HfTeO4 (Cmmm)

This crystal was built from SnTeO4 (Cmmm; itself made from SnO2 by substitution) by replacing Sn by Hf.

Structure relaxed by PBE in the program VASP. Also run on that structure: G0W0@PBE (VASP). Relaxed separately: the machine-learned potential MACE-MPA-0+D3(BJ).

Computing times, on virtual CPUs of a shared server
Method | k-points | One run
PBE (VASP) | 6×6×8 | not given
r2SCAN (GPAW) | 6×6×8 | 5.1 min on 2 CPUs
HSE06@PBE (GPAW) | 3×3×5 | 67 s on 2 CPUs
G0W0@PBE (VASP) | 3×3×4 | not given
MACE-MPA-0+D3(BJ) | n/a | under 1 s on 1 CPU
One run is the wall time to compute the 6-atom cell from scratch, at fixed geometry with those k-points, plus any analysis of its bands, orbitals and charges, which differs between methods.

A machine-learned potential finds that this structure, once disturbed, distorts and gains at least 59 meV per atom. The G0W0@PBE k-mesh misses a band edge, which was reached by a step of 0.10 eV along the PBE bands. Spin-orbit coupling is left out of the properties listed below, though the crystal holds Te.

The crystal is orthorhombic (Cmmm). Its primitive cell in extended XYZ format, in Å:
6
Lattice="3.5156 -3.5319 0 3.5156 3.5319 0 0 0 3.3071" pbc="T T T"
O 1.316 0 1.654
O 5.715 0 1.654
O 3.516 -1.44 0
O 3.516 1.44 0
Hf 0 0 0
Te 3.516 0 1.654

Hf has 6 O at 2.09 to 2.11 Å; Te has 6 O at 2.19 to 2.20 Å.

Property | Method and value
Band gap (eV) | PBE gives 1.38, G0W0@PBE gives 1.99
Formation energy (eV/atom) | PBE gives −2.155, MACE-MPA-0+D3(BJ) gives −2.392
Volume per atom (Å³) | PBE gives 13.69, MACE-MPA-0+D3(BJ) gives 13.47
Bulk modulus (GPa) | PBE gives 172, MACE-MPA-0+D3(BJ) gives 184
Mean electronic permittivity | PBE gives 6.58

In PBE the gap is indirect; the valence edge is mainly O p and Te s; the conduction edge is mainly Te p.

At 0 K, PBE finds it unstable, with imaginary vibration at the zone centre (down to 234i cm⁻¹).